Relaxed structures from a DFT study of Zn on Ti's site in TiO2 (P42/mnm)

They can include metastable forms and reference structures, such as a clean host or a free molecule. Learned potentials proposed many of the starting structures, and made any amorphous part.

A periodic cell (O52Ti25Zn, charge -1, net moment 1 μB), relaxed in HSE06:
78
Lattice="9.1927 0 -2.9531 0 4.5963 -8.8593 4.5963 9.1927 0" pbc="T T T"
Ti 6.971 6.833 -10.355
Ti 11.501 11.515 -10.356
O 10.08 8.294 -10.326
O 8.3 10.07 -10.341
O 10.084 12.899 -10.327
O 8.257 5.528 -10.225
Ti 4.686 4.603 -8.85
Ti 9.159 4.615 -8.867
O 5.973 6.014 -8.85
O 1.447 6.05 -8.859
O 3.207 7.808 -8.853
Ti 4.627 9.153 -8.9
O 5.995 10.608 -8.852
O 7.776 12.386 -8.858
O 10.596 6.018 -8.847
O 7.765 7.804 -8.848
Ti 9.22 9.267 -8.844
O 10.583 10.595 -8.849
O 12.368 12.387 -8.848
Zn 4.647 13.738 -8.846
O 5.466 3.72 -7.373
O 3.689 5.491 -7.377
O 8.297 5.49 -7.359
Ti 2.266 6.879 -7.399
Ti 6.936 6.945 -7.391
Ti 11.485 6.917 -7.386
O 5.491 8.304 -7.386
O 10.082 8.303 -7.374
O 3.704 10.103 -7.377
O 8.304 10.082 -7.369
O 12.9 10.089 -7.41
Ti 6.83 11.561 -7.383
Ti 11.589 11.436 -7.344
O 0.935 3.66 -7.245
Ti 4.556 9.204 -5.961
O 3.206 3.186 -5.87
O 7.78 3.191 -5.902
Ti 4.545 4.613 -5.944
Ti 9.233 4.606 -5.904
O 5.999 5.992 -5.903
O 10.594 6.004 -5.914
O 3.193 7.804 -5.9
O 7.789 7.779 -5.908
Ti 9.148 9.212 -5.929
O 6.018 10.574 -5.878
O 10.584 10.602 -5.896
O 5.506 8.272 -4.461
O 12.85 10.135 -4.526
Ti 2.254 2.308 -4.435
Ti 6.74 2.392 -4.41
O 0.891 3.691 -4.408
O 5.462 3.727 -4.432
O 10.09 3.705 -4.428
O 3.687 5.52 -4.424
O 8.302 5.475 -4.432
Ti 6.883 6.772 -4.431
Ti 11.46 6.952 -4.399
O 10.08 8.297 -4.432
O 8.29 10.076 -4.415
O 6.008 1.398 -2.965
O 3.191 3.197 -2.959
O 7.793 3.176 -2.968
O 6.012 5.969 -2.973
O 7.823 7.763 -2.966
O 12.326 7.751 -2.951
Ti 4.735 9.058 -3.003
Ti 9.121 9.151 -2.971
O 1.381 1.398 -2.928
Ti 4.51 4.616 -2.92
Ti 9.225 4.565 -2.945
O 10.575 5.985 -2.945
O 3.183 7.824 -2.931
O 5.544 8.238 -1.59
O 3.701 0.89 -1.487
O 5.471 3.723 -1.484
O 3.697 5.502 -1.473
Ti 2.324 2.256 -1.442
Ti 6.906 6.899 -1.447
